Relaxed structures: C15H30InN3O3S3

Hydrostatic pressure was applied to C15H30InN3O3S3. The atoms and the lattice relaxed at each pressure.

C15H30InN3O3S3 (P-1), at 1.5 GPa, relaxed in r2SCAN+D3(BJ):
{"group": "P-1", "cell": {"a": 9.231, "b": 9.305, "c": 12.775, "alpha": 80.07, "beta": 83.65, "gamma": 63.89}, "sites": [["C", "2i", 0.0377, 0.9015, 0.7495], ["C", "2i", 0.1293, 0.4249, 0.7312], ["C", "2i", 0.1678, 0.6133, 0.4097], ["C", "2i", 0.1843, 0.711, 0.1563], ["C", "2i", 0.2224, 0.9864, 0.9207], ["C", "2i", 0.2352, 0.9967, 0.6697], ["C", "2i", 0.2668, 0.3717, 0.322], ["C", "2i", 0.2683, 0.8522, 0.8534], ["C", "2i", 0.2751, 0.5776, 0.501], ["C", "2i", 0.2752, 0.4327, 0.7683], ["C", "2i", 0.3146, 0.5999, 0.2335], ["C", "2i", 0.3319, 0.8905, 0.586], ["C", "2i", 0.3395, 0.2825, 0.9507], ["C", "2i", 0.3984, 0.3883, 0.9937], ["C", "2i", 0.4844, 0.156, 0.7958], ["H", "2i", 0.0545, 0.405, 0.7991], ["H", "2i", 0.0562, 0.5381, 0.6833], ["H", "2i", 0.0643, 0.5881, 0.4368], ["H", "2i", 0.0789, 0.793, 0.1983], ["H", "2i", 0.1004, 0.0209, 0.955], ["H", "2i", 0.123, 0.7405, 0.3761], ["H", "2i", 0.1334, 0.1029, 0.6347], ["H", "2i", 0.1459, 0.6433, 0.1131], ["H", "2i", 0.1654, 0.3281, 0.6828], ["H", "2i", 0.2047, 0.6495, 0.5633], ["H", "2i", 0.209, 0.325, 0.965], ["H", "2i", 0.2268, 0.0931, 0.8724], ["H", "2i", 0.2281, 0.7854, 0.0989], ["H", "2i", 0.2368, 0.5323, 0.8144], ["H", "2i", 0.2458, 0.7527, 0.8977], ["H", "2i", 0.2524, 0.8748, 0.5367], ["H", "2i", 0.3048, 0.9507, 0.9851], ["H", "2i", 0.3103, 0.0376, 0.7044], ["H", "2i", 0.3225, 0.4501, 0.5337], ["H", "2i", 0.3375, 0.514, 0.9581], ["H", "2i", 0.351, 0.4531, 0.7013], ["H", "2i", 0.3622, 0.669, 0.2677], ["H", "2i", 0.3748, 0.3821, 0.0791], ["H", "2i", 0.3754, 0.6088, 0.4754], ["H", "2i", 0.3957, 0.8049, 0.8283], ["H", "2i", 0.3973, 0.1583, 0.9887], ["H", "2i", 0.4019, 0.9463, 0.5358], ["H", "2i", 0.4143, 0.5078, 0.1943], ["H", "2i", 0.4163, 0.7718, 0.6225], ["H", "2i", 0.4724, 0.6521, 0.0228], ["In", "2i", 0.2532, 0.0996, 0.2812], ["N", "2i", 0.1757, 0.9108, 0.7573], ["N", "2i", 0.2526, 0.5197, 0.3232], ["N", "2i", 0.3729, 0.285, 0.836], ["O", "2i", 0.0442, 0.0315, 0.3333], ["O", "2i", 0.3308, 0.2992, 0.2409], ["O", "2i", 0.4324, 0.9738, 0.1465], ["S", "2i", 0.037, 0.201, 0.1472], ["S", "2i", 0.1969, 0.2718, 0.4286], ["S", "2i", 0.4782, 0.8346, 0.3427]]}

C15H30InN3O3S3 (P-1), at 1.5 GPa, relaxed in rVV10:
{"group": "P-1", "cell": {"a": 9.269, "b": 9.375, "c": 12.793, "alpha": 79.77, "beta": 83.48, "gamma": 63.56}, "sites": [["C", "2i", 0.0394, 0.9017, 0.7477], ["C", "2i", 0.1234, 0.4272, 0.7323], ["C", "2i", 0.1683, 0.6171, 0.4114], ["C", "2i", 0.1851, 0.7146, 0.1558], ["C", "2i", 0.2202, 0.9878, 0.9223], ["C", "2i", 0.238, 0.9968, 0.6684], ["C", "2i", 0.2685, 0.8533, 0.8548], ["C", "2i", 0.2689, 0.4352, 0.7704], ["C", "2i", 0.2701, 0.3738, 0.3242], ["C", "2i", 0.2758, 0.5825, 0.5031], ["C", "2i", 0.3162, 0.6031, 0.2336], ["C", "2i", 0.3337, 0.8904, 0.5841], ["C", "2i", 0.3357, 0.284, 0.9544], ["C", "2i", 0.392, 0.3924, 0.9961], ["C", "2i", 0.4806, 0.1571, 0.7983], ["H", "2i", 0.0478, 0.407, 0.8003], ["H", "2i", 0.05, 0.5409, 0.6839], ["H", "2i", 0.0651, 0.5909, 0.4392], ["H", "2i", 0.0794, 0.7982, 0.1975], ["H", "2i", 0.0979, 0.0209, 0.9573], ["H", "2i", 0.1218, 0.7447, 0.3772], ["H", "2i", 0.1363, 0.1047, 0.6332], ["H", "2i", 0.1458, 0.647, 0.1132], ["H", "2i", 0.1608, 0.3305, 0.6834], ["H", "2i", 0.2038, 0.6542, 0.5655], ["H", "2i", 0.2048, 0.3248, 0.9699], ["H", "2i", 0.2225, 0.0957, 0.8736], ["H", "2i", 0.2284, 0.5347, 0.817], ["H", "2i", 0.2301, 0.7876, 0.0973], ["H", "2i", 0.2463, 0.7531, 0.8991], ["H", "2i", 0.2524, 0.8765, 0.5349], ["H", "2i", 0.3031, 0.9525, 0.9869], ["H", "2i", 0.3148, 0.0361, 0.7028], ["H", "2i", 0.3254, 0.4544, 0.5361], ["H", "2i", 0.3274, 0.5186, 0.9606], ["H", "2i", 0.345, 0.457, 0.7035], ["H", "2i", 0.3639, 0.6724, 0.2672], ["H", "2i", 0.3702, 0.3851, 0.0823], ["H", "2i", 0.3754, 0.6151, 0.477], ["H", "2i", 0.3965, 0.1596, 0.993], ["H", "2i", 0.3969, 0.8063, 0.8305], ["H", "2i", 0.4044, 0.9451, 0.533], ["H", "2i", 0.4164, 0.5105, 0.1943], ["H", "2i", 0.4179, 0.7705, 0.6208], ["H", "2i", 0.4786, 0.6456, 0.0218], ["In", "2i", 0.2546, 0.0997, 0.2842], ["N", "2i", 0.1773, 0.9113, 0.757], ["N", "2i", 0.2543, 0.5227, 0.3247], ["N", "2i", 0.368, 0.2866, 0.8388], ["O", "2i", 0.0404, 0.0327, 0.3373], ["O", "2i", 0.3359, 0.3004, 0.2428], ["O", "2i", 0.4357, 0.9742, 0.1437], ["S", "2i", 0.0379, 0.1994, 0.1477], ["S", "2i", 0.1998, 0.2738, 0.4323], ["S", "2i", 0.4827, 0.8315, 0.342]]}
